Triclinic PdPtSe2S2 from first principles

PdPtSe2S2 was derived from PdSeS (P21/c; itself made from PdSe2 by substitution) by replacing 50% of the Pd by Pt in an ordered pattern.

How was it computed?
We optimised the atoms and lattice with plane-wave PBEsol in VASP, keeping the symmetry. We then ran r2SCAN (VASP) on the result. For comparison we relaxed it with the machine-learned potential MACE-MPA-0.

Computing times, on virtual CPUs of a shared server
Method | k-points | One run
PBEsol (VASP) | 4×4×4 | 5.3 min on 1 CPU
r2SCAN (VASP) | 4×4×4 | 2.8 min on 6 CPUs
MACE-MPA-0 | n/a | under 1 s on 1 CPU
One run is the wall time to compute the 12-atom cell from scratch, at fixed geometry with those k-points, plus any analysis of its bands, orbitals and charges, which differs between methods.

Spin-orbit coupling is left out of the properties listed below, though the crystal holds Pt. The formation energy's elemental references include the S8 molecule. In PBEsol, the conduction edge lies off the points of symmetry and was only roughly located, which at times puts the electron mass 10% or more off.

Where are the atoms?
The crystal is triclinic (P-1). Its primitive cell in extended XYZ format, in Å:
12
Lattice="5.6503 -0.0971 -0.0363 -0.1697 8.0314 0.0422 -0.0351 0.0212 5.5463" pbc="T T T"
S 1.984 7.417 0.631
S 3.369 3.392 2.155
S 2.077 4.564 3.397
S 3.462 0.539 4.921
Se 0.637 0.817 3.361
Se 4.902 4.772 4.944
Se 0.543 3.184 0.608
Se 4.809 7.138 2.191
Pd -0.102 4.026 2.794
Pd 2.808 -0.038 2.755
Pt 2.74 3.967 0.003
Pt 0 0 0

What is known of its stability?
At 0 K, MACE-MPA-0 finds no imaginary vibration in a supercell of 48 atoms.

What does the calculation predict?
Property | Method and value
Band gap (eV) | PBEsol gives 0.40, r2SCAN gives 0.60
Formation energy (eV/atom) | PBEsol gives −0.291, MACE-MPA-0 gives −0.275
Volume per atom (Å³) | PBEsol gives 20.97, MACE-MPA-0 gives 24.66
Bulk modulus (GPa) | MACE-MPA-0 gives 25
Harmonic-mean electron mass (m_e) | PBEsol gives 0.551

In PBEsol the gap is indirect; the valence edge is mainly Pt d, Pd d and S p.